Crystal record: As2InB3N6 (P3m1)

This crystal was modelled from Ga2AlB3N6 (P3m1; itself made from BN by substitution) by replacing Ga by As, then replacing Al by In.

Method
The geometry is from PBE+D3(BJ) (VASP, 520 eV cutoff) under symmetry constraints.

Computing times, on virtual CPUs of a shared server
Method | k-points | One run
PBE+D3(BJ) (VASP) | 13×13×2 | 4.7 min on 1 CPU
r2SCAN+D3(BJ) (VASP) | 13×13×2 | 19 min on 6 CPUs
One run is the wall time to compute the 12-atom cell from scratch, at fixed geometry with those k-points, plus any analysis of its bands, orbitals and charges, which differs between methods.

An atom moved by 1.1 Å as the cell relaxed, so its bonds may not be those that it was built with. A machine-learned potential finds that this structure, once disturbed, distorts and gains at least 401 meV per atom. The density of states is a broadened average over interpolated bands, and can be 20% or more from the value at the Fermi level itself.

Structure
The crystal is trigonal (P3m1). Its primitive cell in fractional coordinates:
a, b, c = 2.686, 2.686, 23.41 Å; α, β, γ = 90°, 90°, 120°
B 0 0 0.067
B 0 0 0.5943
B 0 0 0.9228
N 0.6667 0.3333 0.0669
N 0.3333 0.6667 0.2631
N 0.6667 0.3333 0.4631
N 0.3333 0.6667 0.5947
N 0.6667 0.3333 0.7259
N 0.3333 0.6667 0.9229
In 0 0 0.3914
As 0 0 0.2175
As 0 0 0.7704

Properties
Property | PBE+D3(BJ)
Formation energy (eV/atom) | 0.200
Volume per atom (Å³) | 12.19
Density of states within 0.4 eV of E_F (states/eV per atom) | 0.21

It has no band gap in PBE+D3(BJ), and the states at the Fermi level are mainly N p. The tight-binding model GFN1-xTB has no result, as its cell changes shape by over a third as it relaxes.

Stability
In PBE+D3(BJ) it is unstable against its elements.